Hexagonal Al4B4N4Sb3As from first principles

This crystal was modelled from AlBNP (P-6m2; itself made from BN by substitution) by replacing P by As, then replacing 75% of the As by Sb in an ordered pattern.

Method
Structure relaxed by PBE+D3(BJ) in the program VASP. Relaxed separately: the machine-learned potential PET-MAD-S 1.6+D3(BJ).

Computing times, on virtual CPUs of a shared server
Method | k-points | One run
PBE+D3(BJ) (VASP) | 5×5×4 | 2.8 min on 1 CPU
PET-MAD-S 1.6+D3(BJ) | n/a | under 1 s on 1 CPU
One run is the wall time to compute the 16-atom cell from scratch, at fixed geometry with those k-points, plus any analysis of its bands, orbitals and charges, which differs between methods.

A machine-learned potential finds that this structure, once disturbed, distorts and gains at least 456 meV per atom.

Structure
data_Al4B4N4Sb3As
_symmetry_space_group_name_H-M 'P-6m2'
_symmetry_Int_Tables_number 187
_cell_length_a 6.835
_cell_length_b 6.835
_cell_length_c 6.723
_cell_angle_alpha 90
_cell_angle_beta 90
_cell_angle_gamma 120
loop_
_atom_site_label
_atom_site_fract_x
_atom_site_fract_y
_atom_site_fract_z
B1 0.1572 0.3143 0
B2 0.6667 0.3333 0
N1 0.3332 0.1666 0.5
N2 0.3333 0.6667 0.5
Al1 0 0 0.5
Al2 0.5003 0.0006 0.5
As1 0 0 0
Sb1 0.0031 0.5016 0

Al has 3 N at 1.97 to 1.98 Å.

Properties
Property | PBE+D3(BJ) | PET-MAD-S 1.6+D3(BJ)
Band gap (eV) | 0.14 | n/a
Formation energy (eV/atom) | 0.232 | 0.123
Volume per atom (Å³) | 17.00 | 17.71

Stability
At 0 K, PET-MAD-S 1.6+D3(BJ) finds it unstable, with imaginary vibration at the zone centre (down to 139i cm⁻¹). In PBE+D3(BJ) it is unstable against its elements.